Relaxed structures: Y2O3

The crystal structure of Y2O3 was changed from P-3m1 to P-62m or P321. The composition was held, and the atoms and the lattice relaxed within each structure's symmetry.

Y2O3 (P6/mmm), started as P-62m, relaxed in PBEsol (VASP):
{"group": "P6/mmm", "cell": {"a": 5.889, "c": 3.024}, "sites": [["O", "3f", 0, 0.5, 0], ["Y", "2d", "1/3", "2/3", 0.5]]}
